Crystal record: SrCu7O12 (Im-3)

This crystal was derived from SrMn7O12 (R-3) by replacing Mn by Cu.

How was it computed?
We optimised the atoms and lattice with plane-wave PBEsol in VASP, keeping the symmetry. For comparison we relaxed it with the machine-learned potential MACE-MPA-0 and r2SCAN (VASP).

Computing times, on virtual CPUs of a shared Intel Xeon server
Method | k-points | One run
PBEsol (VASP) | 6×6×6 | 2.5 min on 2 CPUs
r2SCAN (VASP) | 6×6×6 | 2.5 min on 12 CPUs
MACE-MPA-0 | n/a | under 1 s on 1 CPU
One run is the wall time to compute the 20-atom cell from scratch, at fixed geometry with those k-points, plus any analysis of its bands, orbitals and charges, which differs between methods.

The density of states is a broadened average over interpolated bands, and can be 20% or more from the value at the Fermi level itself.

Where are the atoms?
data_SrCu7O12
_symmetry_space_group_name_H-M 'Im-3'
_symmetry_Int_Tables_number 204
_cell_length_a 7.259
_cell_length_b 7.259
_cell_length_c 7.259
_cell_angle_alpha 90
_cell_angle_beta 90
_cell_angle_gamma 90
loop_
_atom_site_label
_atom_site_fract_x
_atom_site_fract_y
_atom_site_fract_z
O1 0 0.1757 0.3148
Cu1 0 0 0.5
Cu2 0.25 0.25 0.25
Sr1 0 0 0

What does the calculation predict?
Formation energy (eV/atom): PBEsol gives −0.770
Volume per atom (Å³): PBEsol gives 9.56, MACE-MPA-0 gives 10.12, r2SCAN gives 9.61
Bulk modulus (GPa): MACE-MPA-0 gives 153
Density of states within 0.4 eV of E_F (states/eV per atom): PBEsol gives 0.64, r2SCAN gives 0.47

It has no band gap in PBEsol, and the states at the Fermi level are mainly O p and Cu d. In Quantum ESPRESSO, PBEsol gives a density of states within 0.4 eV of E_F of 0.58 states/eV per atom.

What is known of its stability?
At 0 K, MACE-MPA-0 finds no imaginary vibration at the zone centre.